Relaxed structures: CoNiSi4

In CoNiSi4, one Ni atom in 4 was replaced by Ag or Pt. All runs used one cell of 24 atoms, in which the atoms and the lattice relaxed.

Ag substituting for Ni in CoNiSi4 (P4/mmm), 1 in 4, relaxed in PBE (VASP):
{"group": "I4/mmm", "cell": {"a": 7.707, "c": 10.943}, "sites": [["Ag", "2a", 0, 0, 0], ["Co", "8f", 0.25, 0.25, 0.25], ["Ni", "2b", 0, 0, 0.5], ["Ni", "4c", 0, 0.5, 0], ["Si", "16n", 0, 0.2477, 0.374], ["Si", "16n", 0, 0.2639, 0.1342]]}

Pt substituting for Ni in CoNiSi4 (P4/mmm), 1 in 4, relaxed in PBE (VASP):
{"group": "I4/mmm", "cell": {"a": 7.666, "c": 10.947}, "sites": [["Co", "8f", 0.25, 0.25, 0.25], ["Ni", "2b", 0, 0, 0.5], ["Ni", "4c", 0, 0.5, 0], ["Pt", "2a", 0, 0, 0], ["Si", "16n", 0, 0.2489, 0.3733], ["Si", "16n", 0, 0.2597, 0.1324]]}
